Relaxed structures: Hf2NbS3Te3

In Hf2NbS3Te3, every Hf atom was replaced by Ti or Zr. Each began in the structure of Hf2NbS3Te3, and the atoms and the lattice relaxed within its symmetry.

Ti2NbS3Te3 (P3m1), relaxed in rev-vdW-DF2 (VASP):
{"group": "P3m1", "cell": {"a": 3.522, "c": 18.688}, "sites": [["Nb", "1a", 0, 0, 0.338], ["S", "1b", "1/3", "2/3", 0.0744], ["S", "1b", "1/3", "2/3", 0.4142], ["S", "1c", "2/3", "1/3", 0.9266], ["Te", "1b", "1/3", "2/3", 0.7691], ["Te", "1c", "2/3", "1/3", 0.2337], ["Te", "1c", "2/3", "1/3", 0.5724], ["Ti", "1a", 0, 0, 0.0006], ["Ti", "1a", 0, 0, 0.6711]]}

Zr2NbS3Te3 (P3m1), relaxed in rev-vdW-DF2 (VASP):
{"group": "P3m1", "cell": {"a": 3.662, "c": 19.031}, "sites": [["Nb", "1a", 0, 0, 0.3398], ["S", "1b", "1/3", "2/3", 0.0804], ["S", "1b", "1/3", "2/3", 0.4109], ["S", "1c", "2/3", "1/3", 0.9259], ["Te", "1b", "1/3", "2/3", 0.7688], ["Te", "1c", "2/3", "1/3", 0.2402], ["Te", "1c", "2/3", "1/3", 0.5642], ["Zr", "1a", 0, 0, 0.0031], ["Zr", "1a", 0, 0, 0.6666]]}

Ti2NbS3Te3 (P3m1), held on the lattice of Hf2NbS3Te3, relaxed in r2SCAN+D3(BJ) (VASP):
{"group": "P3m1", "cell": {"a": 3.68, "c": 19.138}, "sites": [["Nb", "1a", 0, 0, 0.3389], ["S", "1b", "1/3", "2/3", 0.0685], ["S", "1b", "1/3", "2/3", 0.4085], ["S", "1c", "2/3", "1/3", 0.9324], ["Te", "1b", "1/3", "2/3", 0.7619], ["Te", "1c", "2/3", "1/3", 0.2406], ["Te", "1c", "2/3", "1/3", 0.5785], ["Ti", "1a", 0, 0, 0.0003], ["Ti", "1a", 0, 0, 0.6704]]}

Ti2NbS3Te3 (P3m1), held on the lattice of Hf2NbS3Te3, relaxed in rev-vdW-DF2 (VASP):
{"group": "P3m1", "cell": {"a": 3.652, "c": 19.056}, "sites": [["Nb", "1a", 0, 0, 0.3387], ["S", "1b", "1/3", "2/3", 0.0699], ["S", "1b", "1/3", "2/3", 0.41], ["S", "1c", "2/3", "1/3", 0.9304], ["Te", "1b", "1/3", "2/3", 0.7645], ["Te", "1c", "2/3", "1/3", 0.2383], ["Te", "1c", "2/3", "1/3", 0.5771], ["Ti", "1a", 0, 0, 0.0001], ["Ti", "1a", 0, 0, 0.6711]]}
